Relaxed structures: SnSi2O6

One point defect at a time was put into SnSi2O6: Si vacancy; Sn vacancy; Si-on-Sn antisite. The perfect cell has 36 atoms. Its lattice was held, and the atoms relaxed.

SnSi2O6 (C2), relaxed in PBEsol+D3(BJ) (SIESTA):
{"group": "C2", "cell": {"a": 8.836, "b": 4.658, "c": 5.57, "beta": 90.52}, "sites": [["O", "4c", 0.052, 0.3082, 0.7329], ["O", "4c", 0.16, 0.8151, 0.1273], ["O", "4c", 0.2254, 0.8745, 0.5988], ["Si", "4c", 0.2231, 0.2208, 0.6552], ["Sn", "2a", 0, 0.563, 0]]}

A neutral Si-on-Sn antisite in SnSi2O6 (C2), 36-atom cell, relaxed in PBE (Quantum ESPRESSO):
36
Lattice="-0.0392 4.9571 5.7581 -0.0392 -4.9571 5.7581 9.3546 0 -0.0598" pbc="T T T"
O 3.931 -0.854 1.083
Si 2.602 -1.356 1.896
Si 6.935 1.164 1.864
O 7.197 -0.341 2.441
O 6.468 2.118 3.131
O 2.273 -0.377 3.166
O 6.823 -2.828 3.252
Si 6.845 -1.27 3.735
Si 2.192 1.152 3.721
O 5.376 -0.898 4.331
O 0.693 1.424 4.308
O 0.966 -3.292 4.468
O 7.971 3.634 4.843
O 7.999 -1.052 4.874
O 3.285 1.394 4.916
O 3.564 -3.886 4.964
Si 4.638 -4.862 5.728
Sn 4.638 0.245 5.728
Sn -0.039 -2.231 5.758
Sn -0.039 2.508 5.758
O 5.712 -3.886 6.493
O 5.991 1.394 6.54
O 1.277 -1.052 6.583
O 1.305 3.634 6.613
O 8.31 -3.292 6.988
O 3.901 -0.898 7.126
O 8.583 1.424 7.149
Si 2.431 -1.27 7.722
Si 7.084 1.152 7.735
O 2.454 -2.828 8.204
O 7.003 -0.377 8.29
O 2.809 2.118 8.326
O 2.079 -0.341 9.016
Si 6.675 -1.356 9.561
Si 2.341 1.164 9.593
O 5.345 -0.854 10.373

A neutral Si-on-Sn antisite in SnSi2O6 (C2), 36-atom cell, relaxed in PBEsol+D3(BJ) (SIESTA):
36
Lattice="-0.0258 4.658 5.5696 -0.0258 -4.658 5.5696 8.8354 0 -0.0396" pbc="T T T"
O 3.898 -0.747 1.204
Si 6.66 1.034 1.836
Si 2.508 -1.288 1.865
O 6.828 -0.552 2.229
O 2.361 1.777 2.195
O 6.128 1.788 3.222
O 2.129 -0.563 3.296
Si 6.365 -1.273 3.632
Si 1.988 1.035 3.618
O 4.841 -0.865 4.041
O 0.666 -3.108 4.123
O 0.448 1.329 4.069
O 2.995 1.509 4.833
O 7.479 3.704 4.751
O 3.233 -3.463 4.919
O 7.36 -0.837 4.868
Si 4.392 -4.444 5.55
Sn 4.392 0.315 5.55
Sn -0.026 -1.99 5.57
Sn -0.026 2.501 5.57
O 5.551 -3.463 6.181
O 1.424 -0.837 6.232
O 5.789 1.509 6.267
O 1.304 3.704 6.349
O 8.118 -3.108 6.976
O 8.336 1.329 7.031
O 3.943 -0.865 7.059
Si 2.419 -1.273 7.468
Si 6.796 1.035 7.481
O 6.655 -0.563 7.804
O 2.656 1.788 7.878
O 1.956 -0.552 8.871
O 6.423 1.777 8.904
Si 6.276 -1.288 9.235
Si 2.124 1.034 9.264
O 4.886 -0.747 9.896
